Relaxed structures: Cd3ZnSe3Te

In Cd3ZnSe3Te, every Zn atom was replaced by Mg or Hg. Each began in the structure of Cd3ZnSe3Te, and the atoms and the lattice relaxed within its symmetry.

Cd3ZnSe3Te (P3m1), relaxed in r2SCAN (our DFT code):
{"group": "P3m1", "cell": {"a": 4.331, "c": 14.179}, "sites": [["Cd", "1a", 0, 0, 0.9969], ["Cd", "1b", "1/3", "2/3", 0.2479], ["Cd", "1b", "1/3", "2/3", 0.7467], ["Se", "1a", 0, 0, 0.1842], ["Se", "1a", 0, 0, 0.6839], ["Se", "1b", "1/3", "2/3", 0.934], ["Te", "1b", "1/3", "2/3", 0.4479], ["Zn", "1a", 0, 0, 0.5103]]}

Cd3ZnSe3Te (P3m1), relaxed in LDA (VASP):
{"group": "P3m1", "cell": {"a": 4.251, "c": 13.939}, "sites": [["Cd", "1a", 0, 0, 0.9971], ["Cd", "1b", "1/3", "2/3", 0.2483], ["Cd", "1b", "1/3", "2/3", 0.7469], ["Se", "1a", 0, 0, 0.1842], ["Se", "1a", 0, 0, 0.6836], ["Se", "1b", "1/3", "2/3", 0.934], ["Te", "1b", "1/3", "2/3", 0.4476], ["Zn", "1a", 0, 0, 0.5099]]}

Cd3ZnSe3Te (P3m1), relaxed in r2SCAN-L (VASP):
{"group": "P3m1", "cell": {"a": 4.348, "c": 14.237}, "sites": [["Cd", "1a", 0, 0, 0.9971], ["Cd", "1b", "1/3", "2/3", 0.2485], ["Cd", "1b", "1/3", "2/3", 0.7465], ["Se", "1a", 0, 0, 0.1845], ["Se", "1a", 0, 0, 0.6832], ["Se", "1b", "1/3", "2/3", 0.9339], ["Te", "1b", "1/3", "2/3", 0.4484], ["Zn", "1a", 0, 0, 0.5097]]}

Cd3MgSe3Te (P3m1), relaxed in r2SCAN (our DFT code):
{"group": "P3m1", "cell": {"a": 4.395, "c": 14.313}, "sites": [["Cd", "1a", 0, 0, 0.996], ["Cd", "1b", "1/3", "2/3", 0.2414], ["Cd", "1b", "1/3", "2/3", 0.7517], ["Mg", "1a", 0, 0, 0.5122], ["Se", "1a", 0, 0, 0.1818], ["Se", "1a", 0, 0, 0.6921], ["Se", "1b", "1/3", "2/3", 0.9373], ["Te", "1b", "1/3", "2/3", 0.4393]]}

Cd3MgSe3Te (P3m1), relaxed in LDA (VASP):
{"group": "P3m1", "cell": {"a": 4.314, "c": 14.106}, "sites": [["Cd", "1a", 0, 0, 0.9962], ["Cd", "1b", "1/3", "2/3", 0.241], ["Cd", "1b", "1/3", "2/3", 0.7524], ["Mg", "1a", 0, 0, 0.5126], ["Se", "1a", 0, 0, 0.1814], ["Se", "1a", 0, 0, 0.6931], ["Se", "1b", "1/3", "2/3", 0.9375], ["Te", "1b", "1/3", "2/3", 0.4375]]}

Cd3MgSe3Te (P3m1), relaxed in r2SCAN-L (VASP):
{"group": "P3m1", "cell": {"a": 4.406, "c": 14.333}, "sites": [["Cd", "1a", 0, 0, 0.996], ["Cd", "1b", "1/3", "2/3", 0.2428], ["Cd", "1b", "1/3", "2/3", 0.7506], ["Mg", "1a", 0, 0, 0.5117], ["Se", "1a", 0, 0, 0.1824], ["Se", "1a", 0, 0, 0.6904], ["Se", "1b", "1/3", "2/3", 0.9367], ["Te", "1b", "1/3", "2/3", 0.4411]]}

Cd3HgSe3Te (P3m1), relaxed in LDA (VASP):
{"group": "P3m1", "cell": {"a": 4.338, "c": 14.186}, "sites": [["Cd", "1a", 0, 0, 0.9957], ["Cd", "1b", "1/3", "2/3", 0.2373], ["Cd", "1b", "1/3", "2/3", 0.7544], ["Hg", "1a", 0, 0, 0.513], ["Se", "1a", 0, 0, 0.1805], ["Se", "1a", 0, 0, 0.6978], ["Se", "1b", "1/3", "2/3", 0.939], ["Te", "1b", "1/3", "2/3", 0.4341]]}
